Relaxed structures: Nb4NiAs

One point defect at a time was put into Nb4NiAs: As-on-Ni antisite; As vacancy. The perfect cell has 24 atoms. Its lattice was held, and the atoms relaxed.

A neutral As-on-Ni antisite in Nb4NiAs (P4/mcc), 24-atom cell, relaxed in r2SCAN:
{"group": "I422", "cell": {"a": 8.807, "c": 10.093}, "sites": [["As", "2a", 0, 0, 0], ["As", "4c", 0, 0.5, 0], ["As", "4d", 0, 0.5, 0.25], ["Nb", "16k", 0.0894, 0.246, 0.1277], ["Nb", "16k", 0.0899, 0.2426, 0.6242], ["Ni", "2b", 0, 0, 0.5], ["Ni", "4e", 0, 0, 0.2554]]}

A neutral As-on-Ni antisite in Nb4NiAs (P4/mcc), 24-atom cell, relaxed in PBEsol:
{"group": "I422", "cell": {"a": 8.732, "c": 10.039}, "sites": [["As", "2a", 0, 0, 0], ["As", "4c", 0, 0.5, 0], ["As", "4d", 0, 0.5, 0.25], ["Nb", "16k", 0.0899, 0.2462, 0.1276], ["Nb", "16k", 0.0903, 0.2432, 0.6242], ["Ni", "2b", 0, 0, 0.5], ["Ni", "4e", 0, 0, 0.2554]]}

A neutral As-on-Ni antisite in Nb4NiAs (P4/mcc), 24-atom cell, relaxed in r2SCAN+rVV10:
{"group": "I422", "cell": {"a": 8.783, "c": 10.072}, "sites": [["As", "2a", 0, 0, 0], ["As", "4c", 0, 0.5, 0], ["As", "4d", 0, 0.5, 0.25], ["Nb", "16k", 0.0895, 0.2461, 0.1277], ["Nb", "16k", 0.09, 0.2427, 0.6242], ["Ni", "2b", 0, 0, 0.5], ["Ni", "4e", 0, 0, 0.2554]]}

A neutral As vacancy in Nb4NiAs (P4/mcc), 24-atom cell, relaxed in r2SCAN:
{"group": "I422", "cell": {"a": 8.807, "c": 10.093}, "sites": [["As", "2a", 0, 0, 0], ["As", "4e", 0, 0, 0.2835], ["Nb", "16k", 0.0918, 0.2539, 0.8741], ["Nb", "16k", 0.0929, 0.2609, 0.3772], ["Ni", "4c", 0, 0.5, 0], ["Ni", "4d", 0, 0.5, 0.25]]}

A neutral As vacancy in Nb4NiAs (P4/mcc), 24-atom cell, relaxed in PBEsol:
{"group": "I422", "cell": {"a": 8.732, "c": 10.039}, "sites": [["As", "2a", 0, 0, 0], ["As", "4e", 0, 0, 0.2813], ["Nb", "16k", 0.0919, 0.2535, 0.8738], ["Nb", "16k", 0.0928, 0.2594, 0.3781], ["Ni", "4c", 0, 0.5, 0], ["Ni", "4d", 0, 0.5, 0.25]]}

A neutral As vacancy in Nb4NiAs (P4/mcc), 24-atom cell, relaxed in r2SCAN+rVV10:
{"group": "I422", "cell": {"a": 8.783, "c": 10.072}, "sites": [["As", "2a", 0, 0, 0], ["As", "4e", 0, 0, 0.2833], ["Nb", "16k", 0.0916, 0.2537, 0.8739], ["Nb", "16k", 0.0929, 0.2604, 0.3776], ["Ni", "4c", 0, 0.5, 0], ["Ni", "4d", 0, 0.5, 0.25]]}
